Relaxed structures: ZnTe

The amount of As in ZnTe was varied, by putting it in place of one Te atom in cells of 32, 16 and 8 atoms. In each cell the atoms and the lattice relaxed.

As substituting for Te in ZnTe (F-43m), 6.25% As, relaxed in PBE (GPAW):
{"group": "I-43m", "cell": {"a": 12.257}, "sites": [["As", "2a", 0, 0, 0], ["Te", "6b", 0, 0, 0.5], ["Te", "24g", 0.0011, 0.2482, 0.2482], ["Zn", "8c", 0.1147, 0.1147, 0.1147], ["Zn", "24g", 0.1257, 0.3741, 0.3741]]}

As substituting for Te in ZnTe (F-43m), 12.5% As, relaxed in PBE (GPAW):
{"group": "F-43m", "cell": {"a": 12.191}, "sites": [["As", "4c", 0.25, 0.25, 0.25], ["Te", "4d", 0.25, 0.25, 0.75], ["Te", "24f", 0, 0, 0.2524], ["Zn", "16e", 0.1238, 0.1238, 0.8762], ["Zn", "16e", 0.1341, 0.1341, 0.3659]]}

As substituting for Te in ZnTe (F-43m), 25% As, relaxed in PBE (GPAW):
{"group": "P-43m", "cell": {"a": 6.034}, "sites": [["As", "1b", 0.5, 0.5, 0.5], ["Te", "3d", 0, 0, 0.5], ["Zn", "4e", 0.2656, 0.2656, 0.7344]]}

As substituting for Te in ZnTe (F-43m), 25% As, relaxed in LDA+U (Quantum ESPRESSO):
{"group": "P-43m", "cell": {"a": 5.892}, "sites": [["As", "1b", 0.5, 0.5, 0.5], ["Te", "3d", 0, 0, 0.5], ["Zn", "4e", 0.2655, 0.2655, 0.7345]]}
